Computed properties of KAuICl (R3m)

This crystal was derived from KAuCl2 (R-3m) by replacing 50% of the Cl by I in an ordered pattern.

The geometry is from PBEsol (our DFT code, 420 eV cutoff) under symmetry constraints. Single-point runs followed with G0W0@HSE06 (VASP). Values from the machine-learned potential SevenNet-0 and r2SCAN (our DFT code) follow a separate relaxation.

Computing times, on virtual CPUs of a shared AMD EPYC server
Method | k-points | One run
PBEsol (our DFT code) | 7×7×7 | 37 s on 1 CPU
r2SCAN (our DFT code) | 7×7×7 | 46 s on 1 CPU
HSE06 (VASP) | 4×4×4 | not given
DD-RSH-CAM (VASP) | 4×4×4 | not given
G0W0@HSE06 (VASP) | 3×3×3 | not given
evGW@r2SCAN (VASP) | 3×3×3 | not given
G0W0+BSE (VASP) | 5×5×5 | not given
SevenNet-0 | n/a | under 1 s on 1 CPU
One run is the wall time to compute the 4-atom cell from scratch, at fixed geometry with those k-points, plus any analysis of its bands, orbitals and charges, which differs between methods. One run of DD-RSH-CAM (VASP) leaves out the run for its permittivity. The time of a method with +BSE in its name includes its semilocal bands and screening, but not the run whose gap it borrows.

The G0W0@HSE06 gap is rough, as its basis and k-mesh aren't fully converged. Spin-orbit coupling is left out of the properties listed below, though the crystal holds I. The formation energy's elemental references include the I2 molecule.

The crystal is trigonal, R3m (No. 160, hexagonal axes), with a = 5.217 Å, c = 22.633 Å. Its sites are I 3a (0, 0, 0.3979); Cl 3a (0, 0, 0.6096); K 3a (0, 0, 0.9836); Au 3a (0, 0, 0.5089). K has 3 Cl at 3.15 and 3 I at 3.53 Å.

Property | PBEsol | G0W0@HSE06 | SevenNet-0 | r2SCAN
Band gap (eV) | 3.02 | 6.09 | n/a | 3.35
Formation energy (eV/atom) | −0.939 | n/a | −1.063 | −1.091
Volume per atom (Å³) | 44.46 | n/a | 46.03 | 44.82
Mean static permittivity | 4.1 | n/a | n/a | 3.8
Harmonic-mean electron mass (m_e) | 0.578 | n/a | n/a | 0.579
Harmonic-mean hole mass (m_e) | 1.50 | n/a | n/a | 1.62
Long-wavelength refractive index | 1.64 | n/a | n/a | 1.60

In PBEsol the gap is indirect; the valence edge is mainly I p and Au d. evGW@r2SCAN tends to overestimate gaps. The self-consistent evGW@r2SCAN in the program VASP gives a band gap of 6.64 eV. Excitons were added by the Bethe-Salpeter equation (G0W0+BSE, in VASP), on r2SCAN bands moved rigidly to the gap of G0W0@HSE06. In tests, such excitons' binding energies lay 10 to 90% above those of published calculations. The ions are held still. In a polar crystal their screening weakens the real binding, at times severalfold if it is well under 1 eV. The equation's k-mesh and limited bands can put its refractive index 5% off, or 10% near the absorption edge. Too narrow a borrowed gap puts the excitons too low by as much, and an index too high. In G0W0+BSE, the lowest direct exciton's binding energy is 2.07 eV and the mean refractive index at 589 nm is 1.69. The binding energy counts from the smallest direct gap, and that exciton is dark or weak.

At 0 K, PBEsol finds almost no stiffness against one strain, though PBEsol in the program VASP finds no imaginary vibration at the zone centre.